Relaxed structures: Ge2SeTe

The amount of As in Ge2SeTe was varied, by putting it in place of one Te atom (site 2 of 2) in cells of 32 and 16 atoms. In each cell the atoms and the lattice relaxed.

Ge2SeTe (Cm), relaxed in r2SCAN (VASP):
{"group": "Cm", "cell": {"a": 7.653, "b": 4.067, "c": 13.675, "beta": 103.85}, "sites": [["Ge", "2a", 0.2363, 0, 0.7513], ["Ge", "2a", 0.2389, 0.5, 0.2521], ["Ge", "2a", 0.4795, 0.5, 0.9875], ["Ge", "2a", 0.4954, 0, 0.5158], ["Se", "2a", 0.1663, 0.5, 0.8602], ["Se", "2a", 0.4236, 0.5, 0.624], ["Te", "2a", 0.161, 0, 0.376], ["Te", "2a", 0.404, 0, 0.112]]}

Ge2SeTe (Cm), relaxed in PBEsol (GPAW):
{"group": "Cm", "cell": {"a": 7.185, "b": 4.043, "c": 13.422, "beta": 101.15}, "sites": [["Ge", "2a", 0.0034, 0.5, 0.5153], ["Ge", "2a", 0.2446, 0, 0.7496], ["Ge", "2a", 0.249, 0.5, 0.2499], ["Ge", "2a", 0.4908, 0.5, 0.9842], ["Se", "2a", 0.1552, 0.5, 0.8623], ["Se", "2a", 0.4104, 0.5, 0.6268], ["Te", "2a", 0.1535, 0, 0.378], ["Te", "2a", 0.3982, 0, 0.1129]]}

As substituting for Te (site 2 of 2) in Ge2SeTe (Cm), 12.5% As, relaxed in r2SCAN (VASP):
32
Lattice="0 -7.9996 0 -7.6236 -3.9998 0.0442 -4.3813 0 -13.1907" pbc="T T T"
Ge -11.951 -8 -13.006
Ge -8.097 -5.977 -13.034
Ge -11.9 -4 -12.985
Ge -8.097 -2.022 -13.034
Se -9.976 -8 -11.285
Se -6.074 -5.994 -11.335
Se -9.921 -4 -11.29
Se -6.074 -2.006 -11.335
Ge -7.014 -8 -9.861
Ge -6.984 -4 -9.895
Ge -10.833 -10.006 -9.821
Ge -10.833 -5.993 -9.821
Se -8.781 -10 -8.181
Se -5.084 -8 -8.17
Se -8.781 -5.999 -8.181
Se -5.024 -4 -8.208
Ge -9.7 -8 -6.768
Ge -5.99 -5.964 -6.724
Ge -5.99 -2.035 -6.724
Ge -9.558 -4 -6.584
Te -3.813 -6.004 -4.955
Te -3.813 -1.996 -4.955
Te -7.612 -8 -4.933
As -7.584 -4 -4.929
Ge -8.565 -10.165 -3.434
Ge -8.565 -5.834 -3.434
Ge -4.879 -4 -3.353
Ge -4.82 -8 -3.302
Te -6.53 -10.006 -1.457
Te -2.703 -8 -1.466
Te -6.53 -5.993 -1.457
Te -2.733 -4 -1.499

As substituting for Te (site 2 of 2) in Ge2SeTe (Cm), 12.5% As, relaxed in PBEsol (GPAW):
32
Lattice="0 -7.9714 0 -7.165 -3.9857 -0.0633 -4.3038 0 -13.1765" pbc="T T T"
Ge -7.883 -5.937 -13.07
Ge -7.883 -2.034 -13.07
Ge -4.29 -7.971 -12.973
Ge -4.344 -3.986 -12.995
Se -9.436 -7.971 -11.38
Se -5.788 -5.976 -11.355
Se -9.393 -3.986 -11.382
Se -5.788 -1.995 -11.355
Ge -6.779 -7.971 -9.872
Ge -3.237 -5.977 -9.868
Ge -6.772 -3.986 -9.922
Ge -3.237 -1.995 -9.868
Se -8.29 -9.966 -8.275
Se -8.29 -5.977 -8.275
Se -4.767 -7.971 -8.203
Se -4.73 -3.986 -8.25
Ge -9.296 -7.971 -6.866
Ge -5.779 -5.945 -6.777
Ge -5.779 -2.027 -6.777
Ge -9.116 -3.986 -6.697
Te -7.175 -7.971 -5.013
Te -3.597 -5.984 -4.987
As -7.115 -3.986 -5.017
Te -3.597 -1.987 -4.987
Ge -8.165 -10.132 -3.518
Ge -8.165 -5.811 -3.518
Ge -4.735 -3.986 -3.413
Ge -4.658 -7.971 -3.327
Te -2.527 -3.986 -1.557
Te -6.116 -9.966 -1.53
Te -2.516 -7.971 -1.491
Te -6.116 -5.976 -1.53

As substituting for Te (site 2 of 2) in Ge2SeTe (Cm), 25% As, relaxed in r2SCAN (VASP) (doubtful: the cells may differ in a second way, such as a distortion that only some of them made, so their differences needn't come from the stated change):
16
Lattice="0 -3.9577 0 3.447 1.9788 0.0796 1.7078 0 29.0256" pbc="T T T"
Ge 3.319 -1.979 0.271
Se 2.137 0 2.365
Ge 0.933 -1.979 3.686
Se 3.215 -1.979 5.755
Ge 1.992 0 7.103
As 0.886 -1.979 9.093
Ge 3.149 -1.979 10.29
Te 1.985 0 12.799
Ge 4.242 0 14.374
Se 3.053 -1.979 16.696
Ge 1.873 0 17.955
Se 4.107 0 20.239
Ge 2.925 -1.979 21.496
Te 1.714 0 23.789
Ge 3.968 0 25.379
Te 2.775 -1.979 27.692

As substituting for Te (site 2 of 2) in Ge2SeTe (Cm), 25% As, relaxed in PBEsol (GPAW) (doubtful: it relaxed to a cell whose proportions differ from the given one's by over 8%):
16
Lattice="0 -3.9609 0 3.431 1.9804 0.0693 1.6644 0 26.8135" pbc="T T T"
Ge 3.351 -1.98 0.386
Se 2.129 0 2.071
Ge 1.024 -1.98 3.546
Se 3.205 -1.98 5.222
Ge 2.124 0 6.763
As 0.858 -1.98 8.318
Ge 3.145 -1.98 9.637
Te 1.89 0 11.76
Ge 4.152 0 13.376
Se 2.947 -1.98 15.274
Ge 1.776 0 16.614
Se 4.024 0 18.524
Ge 2.859 -1.98 19.884
Te 1.665 0 21.856
Ge 3.931 0 23.546
Te 2.732 -1.98 25.479
